Computed properties of InGaSeTe (P-3m1)

The starting structure is that of InSe (P6_3/mmc), with 1/2 of the Se replaced by Te and 1/2 of the In replaced by Ga in one ordered arrangement.

PBE+D3(BJ): plane-wave DFT (VASP), gave the structure
MACE-MPA-0+D3(BJ): machine-learned potential, relaxed for itself
r2SCAN+rVV10: meta-GGA DFT (VASP), relaxed for itself

Computing times, on virtual CPUs of a shared server
Method | k-points | Work | Runs | Total CPU time
PBE+D3(BJ) (VASP) | 7×7×2 | 5 cells of 8 atoms, relaxed, some with phonons and elastic constants | 109 | 3.1 h
r2SCAN+rVV10 (VASP) | 7×7×2 | 5 cells of 8 atoms, relaxed, with phonons | 90 | 11 h
B3LYP (VASP) | 4×4×1 | 5 cells of 8 atoms, fixed geometry | 5 | 45 min
MACE-MPA-0+D3(BJ) | n/a | 5 cells of 8 atoms, relaxed, some with phonons and elastic constants | 121 | 0.7 min
This crystal was computed as one of a series. A total includes any relaxation, mostly from another method's geometry, and further runs for band edges, spin states, other properties or references, whose cells and meshes can differ.

Spin-orbit coupling is left out of the properties listed below, though the crystal holds Te. A review of the runs doubts the band gap from B3LYP (VASP), as the step to a band edge, which was taken from another method's bands, may not hold here. A review of the runs doubts the band gap from B3LYP (VASP), as the run may have ended in a false, metastable or unconverged electronic or spin state.

Property | PBE+D3(BJ) | MACE-MPA-0+D3(BJ) | r2SCAN+rVV10
Band gap (eV) | 0.00 | n/a | 0.36
Formation energy (eV/atom) | −0.333 | −0.378 | n/a
Volume per atom (Å³) | 29.56 | 29.62 | 29.92
Bulk modulus (GPa) | 27 | 22 | n/a
Shear modulus (GPa) | 16 | 12 | n/a
Highest TO phonon at Γ (cm⁻¹) | 248 | 251 | 257

It has no band gap in PBE+D3(BJ).

At 0 K, PBE+D3(BJ) finds no imaginary vibration at the zone centre.

The crystal is trigonal, P-3m1 (No. 164), with a = 4.045 Å, c = 16.688 Å. Its sites are Ga 2d (1/3, 2/3, 0.1547); Se 2d (2/3, 1/3, 0.0914); In 2d (1/3, 2/3, 0.3119); Te 2d (2/3, 1/3, 0.4048).